Crystal record: Li3Al2As2 (C2/m)

This crystal was modelled from Li3Al2Sb2 (C2/m; itself made from Ni3Sn4 by substitution) by replacing Sb by As.

How was it computed?
We optimised the atoms and lattice with plane-wave PBEsol in VASP, keeping the symmetry.

Computing times, on virtual CPUs of a shared server
Method | k-points | One run
PBEsol (VASP) | 10×10×7 | 4.3 min on 4 CPUs
LAK (VASP) | 10×10×7 | 7 min on 4 CPUs
One run is the wall time to compute the 7-atom cell from scratch, at fixed geometry with those k-points, plus any analysis of its bands, orbitals and charges, which differs between methods.

An atom moved by 1.6 Å as the cell relaxed, so its bonds may not be those that it was built with. The cell's proportions changed by 29% as it relaxed. A machine-learned potential finds that this structure, once disturbed, distorts and gains at least 125 meV per atom. The density of states is a broadened average over interpolated bands, and can be 20% or more from the value at the Fermi level itself.

Where are the atoms?
The crystal is monoclinic (C2/m). Its primitive cell in JSON:
{"lattice_angstrom": [[8.2021, -1.8925, -0.1003], [8.2021, 1.8925, -0.1003], [-1.9743, 0.0, 4.5637]], "species": ["Li", "Li", "Li", "Al", "Al", "As", "As"], "fractional": [[0.0, 0.0, 0.0], [0.7853, 0.7853, 0.7478], [0.2147, 0.2147, 0.2522], [0.9119, 0.9119, 0.4109], [0.0881, 0.0881, 0.5891], [0.6233, 0.6233, 0.3391], [0.3767, 0.3767, 0.6609]]}

What does the calculation predict?
Formation energy (eV/atom): PBEsol gives −0.252
Volume per atom (Å³): PBEsol gives 20.13
Density of states at E_F (states/eV per atom): PBEsol gives 0.26

It has no band gap in PBEsol, and the states at the Fermi level are mainly As p and Al p. Local-orbital PBE in the program CP2K disagrees on the volume per atom, giving 21.58 Å³. The machine-learned potential SevenNet-0 has no result, as its cell changes shape by over a third as it relaxes.